Relaxed structures: ScCuOS

In ScCuOS, every Sc atom was replaced by Ga, Y, In or Lu. Each began in the structure of ScCuOS, and the atoms and the lattice relaxed within its symmetry.

GaCuOS (R-3m), unstable to distortion according to a learned potential, relaxed in PBEsol:
{"group": "R-3m", "cell": {"a": 3.486, "c": 28.955}, "sites": [["Cu", "6c", 0, 0, 0.1901], ["Ga", "6c", 0, 0, 0.3766], ["O", "6c", 0, 0, 0.3062], ["S", "6c", 0, 0, 0.1055]]}

InCuOS (R-3m), unstable to distortion according to a learned potential, relaxed in PBEsol:
{"group": "R-3m", "cell": {"a": 3.663, "c": 29.846}, "sites": [["Cu", "6c", 0, 0, 0.1893], ["In", "6c", 0, 0, 0.3807], ["O", "6c", 0, 0, 0.3044], ["S", "6c", 0, 0, 0.1109]]}

LuCuOS (R-3m), relaxed in PBEsol:
{"group": "R-3m", "cell": {"a": 3.709, "c": 28.959}, "sites": [["Cu", "6c", 0, 0, 0.1926], ["Lu", "6c", 0, 0, 0.3814], ["O", "6c", 0, 0, 0.3048], ["S", "6c", 0, 0, 0.1108]]}

GaCuOS (R-3m), held on the lattice of ScCuOS, relaxed in r2SCAN:
{"group": "R-3m", "cell": {"a": 3.627, "c": 28.662}, "sites": [["Cu", "6c", 0, 0, 0.1899], ["Ga", "6c", 0, 0, 0.3753], ["O", "6c", 0, 0, 0.3066], ["S", "6c", 0, 0, 0.1055]]}

GaCuOS (R-3m), held on the lattice of ScCuOS, relaxed in PBEsol:
{"group": "R-3m", "cell": {"a": 3.602, "c": 28.367}, "sites": [["Cu", "6c", 0, 0, 0.1902], ["Ga", "6c", 0, 0, 0.376], ["O", "6c", 0, 0, 0.3061], ["S", "6c", 0, 0, 0.1063]]}
